Crystal record: Cs3RbPb4Br12 (Im-3m)

This crystal was derived from CsPbBr3 (Pm-3m) by replacing 25% of the Cs by Rb in an ordered pattern.

Method
HSE06: hybrid DFT (VASP), gave the structure
r2SCAN: meta-GGA DFT (VASP), relaxed for itself

Computing times, on virtual CPUs of a shared Intel Xeon server
Method | k-points | One run
HSE06 (VASP) | 2×2×2 | 7.7 min on 16 CPUs
r2SCAN (VASP) | 3×3×3 | 5.6 min on 4 CPUs
SCAN (VASP) | 3×3×3 | 9.3 min on 2 CPUs
mTASK (VASP) | 3×3×3 | 7.9 min on 2 CPUs
DD-r2SCANH (VASP) | 2×2×2 | 5 min on 16 CPUs
One run is the wall time to compute the 20-atom cell from scratch, at fixed geometry with those k-points, plus any analysis of its bands, orbitals and charges, which differs between methods. One run of DD-r2SCANH (VASP) leaves out the run for its permittivity. Semilocal runs correct the energies, forces and stresses of HSE06 (VASP) for a coarse k-mesh, and a single run's time leaves them out.

A machine-learned potential finds that this structure, once disturbed, distorts and gains at least 24 meV per atom. Spin-orbit coupling is left out of the properties listed below, though the crystal holds Pb. The formation energy's elemental references include the Br2 molecule. The HSE06 k-mesh is coarse, which can put its gap about 0.05 eV off.

Properties
Property | HSE06 | r2SCAN
Band gap (eV) | 2.34 | 2.04
Formation energy (eV/atom) | −1.437 | −1.578
Volume per atom (Å³) | 42.26 | 41.75
Harmonic-mean electron mass (m_e) | 0.221 | 0.225

In HSE06 the gap is direct in this ordered cell; the valence edge is mainly Br p and Pb s; the conduction edge is mainly Pb p. mTASK in the program VASP disagrees on the band gap, giving 3.16 eV. The hybrid DD-r2SCANH in the program VASP disagrees on the band gap, giving 3.03 eV.

Stability
At 0 K, the machine-learned potential PET-OMAD-S finds it unstable, with imaginary vibration at the zone centre (down to 38i cm⁻¹).

Structure
The crystal is cubic (Im-3m). Its primitive cell in extended XYZ format, in Å:
20
Lattice="5.9561 5.9561 5.9561 -5.9561 5.9561 -5.9561 -5.9561 5.9561 5.9561" pbc="T T T"
Br 0 2.967 2.967
Br -5.956 8.923 2.989
Br 0 8.945 8.945
Br 0 8.945 2.967
Br -2.989 5.956 -2.989
Br -2.989 5.956 2.989
Br -2.967 11.912 2.967
Br 2.989 5.956 2.989
Br -2.989 8.923 5.956
Br -2.967 8.945 0
Br -2.967 2.967 0
Br -8.945 8.945 0
Rb 0 0 0
Cs -5.956 5.956 0
Cs 0 5.956 5.956
Cs 0 5.956 0
Pb 2.978 2.978 2.978
Pb -2.978 8.934 2.978
Pb -2.978 2.978 2.978
Pb -2.978 2.978 -2.978